Relaxed structures: GaAlB2N4

In GaAlB2N4, every Al atom was replaced by Sc or In. Each began in the structure of GaAlB2N4, and the atoms and the lattice relaxed within its symmetry.

GaScB2N4 (Cm), held on the lattice of GaAlB2N4, relaxed in PBEsol (VASP):
{"group": "Cm", "cell": {"a": 10.51, "b": 2.827, "c": 5.015, "beta": 117.46}, "sites": [["B", "2a", 0.0057, 0, 0.3458], ["B", "2a", 0.2483, 0.5, 0.3982], ["Ga", "2a", 0.2605, 0, 0.9348], ["N", "2a", 0.1891, 0, 0.5029], ["N", "2a", 0.1934, 0.5, 0.0669], ["N", "2a", 0.4131, 0.5, 0.5207], ["N", "2a", 0.4627, 0, 0.178], ["Sc", "2a", 0.4872, 0, 0.8127]]}
